Relaxed structures: YNbO4

In YNbO4, one Nb atom in 4 was replaced by Si, Rh or La. All runs used one cell of 24 atoms, in which the atoms and the lattice relaxed.

Si substituting for Nb in YNbO4 (C2/c), 1 in 4, spin-polarized, relaxed in r2SCAN:
24
Lattice="0.1505 -5.511 3.7008 0.1505 5.511 3.7008 -7.1292 0 0.0323" pbc="T T T"
O -2.275 -0.464 0.79
Si -4.418 1.342 0.945
O -6.561 -0.464 1.1
O -4.678 -2.266 2.412
O -4.238 0.474 2.355
O -1.09 3.164 2.433
Y -2.59 -1.428 2.817
Nb -6.158 -1.217 2.763
Y -6.095 4.083 2.775
O -0.938 0.333 3.015
O -0.467 -2.347 3.126
O -4.007 3.245 3.179
O -2.915 -3.269 4.344
O -6.354 2.321 4.322
O -5.79 -0.356 4.438
Y -0.703 -4.127 4.63
Nb -0.703 1.266 4.63
Y -4.268 1.423 4.646
O -5.621 -3.269 4.948
O -2.745 -0.356 4.854
O -2.182 2.321 4.97
O -0.468 0.333 6.245
Nb -2.377 -1.217 6.53
O -4.297 0.474 6.937

Si substituting for Nb in YNbO4 (C2/c), 1 in 4, spin-polarized, relaxed in PBEsol:
24
Lattice="0.1554 -5.4655 3.6953 0.1554 5.4655 3.6953 -7.0699 0 0.0202" pbc="T T T"
O -2.263 -0.45 0.798
Si -4.38 1.32 0.936
O -6.496 -0.45 1.075
O -4.636 -2.265 2.407
O -4.215 0.442 2.359
O -1.072 3.137 2.433
Nb -6.101 -1.189 2.749
Y -2.565 -1.421 2.812
Y -6.039 4.045 2.756
O -0.911 0.321 2.993
O -0.462 -2.328 3.115
O -3.968 3.2 3.162
O -2.87 -3.231 4.342
O -6.294 2.312 4.307
O -5.754 -0.335 4.436
Y -0.689 -4.081 4.622
Nb -0.689 1.239 4.622
Y -4.224 1.413 4.632
O -2.695 -0.335 4.828
O -5.579 -3.231 4.922
O -2.155 2.312 4.956
O -0.468 0.321 6.25
Nb -2.347 -1.189 6.514
O -4.233 0.442 6.904

Rh substituting for Nb in YNbO4 (C2/c), 1 in 4, spin-polarized, relaxed in r2SCAN:
24
Lattice="0.1903 -5.4703 3.864 0.1903 5.4703 3.864 -6.9349 0 -0.0481" pbc="T T T"
O -2.522 -0.351 0.809
Rh -4.287 0.961 0.936
O -6.051 -0.351 1.063
O -4.544 -2.25 2.488
O -1.068 3.181 2.506
O -4.122 0.416 2.781
Y -5.897 4.042 2.829
Y -2.486 -1.429 2.907
Nb -5.93 -1.104 2.87
O -0.8 0.346 3.043
O -3.84 3.22 3.248
O -0.38 -2.29 3.278
O -6.193 2.308 4.425
O -2.751 -3.243 4.466
O -5.74 -0.353 4.646
Y -0.629 -4.066 4.824
Nb -0.629 1.12 4.824
Y -4.096 1.474 4.8
O -2.453 -0.353 4.954
O -5.442 -3.243 5.134
O -2 2.308 5.175
O -0.458 0.346 6.605
Nb -2.263 -1.104 6.729
O -4.071 0.416 6.818

Rh substituting for Nb in YNbO4 (C2/c), 1 in 4, spin-polarized, relaxed in PBEsol:
24
Lattice="0.1893 -5.4324 3.8562 0.1893 5.4324 3.8562 -6.8796 0 -0.0489" pbc="T T T"
O -2.515 -0.344 0.819
Rh -4.252 0.945 0.934
O -5.989 -0.344 1.048
O -4.507 -2.246 2.48
O -1.061 3.152 2.496
O -4.106 0.408 2.784
Y -5.85 4.006 2.821
Y -2.466 -1.426 2.902
Nb -5.881 -1.082 2.864
O -0.784 0.336 3.023
O -3.809 3.187 3.243
O -0.375 -2.28 3.276
O -6.144 2.3 4.41
O -2.724 -3.212 4.454
O -5.702 -0.34 4.65
Y -0.623 -4.033 4.814
Nb -0.623 1.097 4.814
Y -4.063 1.468 4.79
O -2.424 -0.34 4.93
O -5.403 -3.212 5.125
O -1.982 2.3 5.17
O -0.463 0.336 6.605
Nb -2.246 -1.082 6.715
O -4.021 0.408 6.795

La substituting for Nb in YNbO4 (C2/c), 1 in 4, spin-polarized, relaxed in r2SCAN:
24
Lattice="0.0519 -5.5413 3.7424 0.0519 5.5413 3.7424 -7.4267 0 0.2264" pbc="T T T"
O -2.603 -0.387 0.702
Y -0.915 1.338 0.964
La -4.629 1.307 1.077
O -6.655 -0.387 1.452
O -1.357 3.258 2.609
O -4.792 -2.586 2.778
Y -2.635 -1.367 2.923
O -4.464 -0.009 2.971
O -1.281 0.496 3.037
O -0.422 -2.283 3.061
Nb -6.17 -1.295 3.056
O -4.413 2.955 3.119
O -6.802 2.381 4.5
O -6.398 -0.257 4.608
O -2.661 -2.865 4.679
Nb -0.863 1.322 4.706
Y -4.577 1.296 4.819
O -6.493 -2.865 4.96
O -2.755 -0.257 5.031
O -2.352 2.381 5.139
O -0.446 0.496 6.376
Nb -2.984 -1.295 6.583
Y -6.519 -1.367 6.716
O -4.69 -0.009 6.668

La substituting for Nb in YNbO4 (C2/c), 1 in 4, spin-polarized, relaxed in PBEsol:
24
Lattice="0.0528 -5.4937 3.7226 0.0528 5.4937 3.7226 -7.3735 0 0.2226" pbc="T T T"
O -2.59 -0.373 0.705
Y -0.908 1.339 0.958
La -4.595 1.291 1.07
O -6.6 -0.373 1.434
O -1.322 3.219 2.613
O -4.755 -2.578 2.765
Y -2.622 -1.357 2.905
O -0.442 -2.275 3.026
Nb -6.138 -1.293 3.039
O -4.437 -0.015 2.961
O -1.264 0.486 3.012
O -4.382 2.916 3.097
O -6.737 2.373 4.486
O -6.372 -0.242 4.587
O -2.653 -2.83 4.659
Nb -0.856 1.307 4.681
Y -4.542 1.282 4.792
O -6.432 -2.83 4.926
O -2.713 -0.242 4.997
O -2.348 2.373 5.099
O -0.447 0.486 6.351
Nb -2.947 -1.293 6.546
O -4.648 -0.015 6.624
Y -6.463 -1.357 6.68
